Trigonal Ta2TiCo9 from first principles

This crystal was modelled from Ta2NbCo9 (P-3m1; itself made from TaCo3 by substitution) by replacing Nb by Ti.

PBE: plane-wave DFT (VASP), gave the structure
SevenNet-l3i5: machine-learned potential, relaxed for itself
rSCAN: meta-GGA DFT (VASP), at the PBE geometry

Computing times, on virtual CPUs of a shared server
Method | k-points | One run
PBE (VASP) | 8×8×5 | 72 s on 4 CPUs
rSCAN (VASP) | 8×8×5 | 4 min on 6 CPUs
SevenNet-l3i5 | n/a | 1.2 s on 1 CPU
One run is the wall time to compute the 12-atom cell from scratch, at fixed geometry with those k-points, plus any analysis of its bands, orbitals and charges, which differs between methods.

The density of states is a broadened average over interpolated bands, and can be 20% or more from the value at the Fermi level itself. The properties listed below are for a state with no moment on Co.

Property | PBE | SevenNet-l3i5 | rSCAN
Formation energy (eV/atom) | −0.243 | −0.284 | n/a
Volume per atom (Å³) | 11.80 | 11.99 | n/a
Bulk modulus (GPa) | n/a | 210 | n/a
Density of states within 0.4 eV of E_F (states/eV per atom) | 1.20 | n/a | 0.96

It has no band gap in PBE, and the states at the Fermi level are mainly Co d.

At 0 K, SevenNet-l3i5 finds no imaginary vibration in a supercell of 48 atoms.

The crystal is trigonal, P-3m1 (No. 164), with a = 5.112 Å, c = 6.257 Å. Its sites are Co 3e (0, 1/2, 0), 6i (0.1654, 0.3308, 0.330); Ti 1a (0, 0, 0); Ta 2d (2/3, 1/3, 0.336).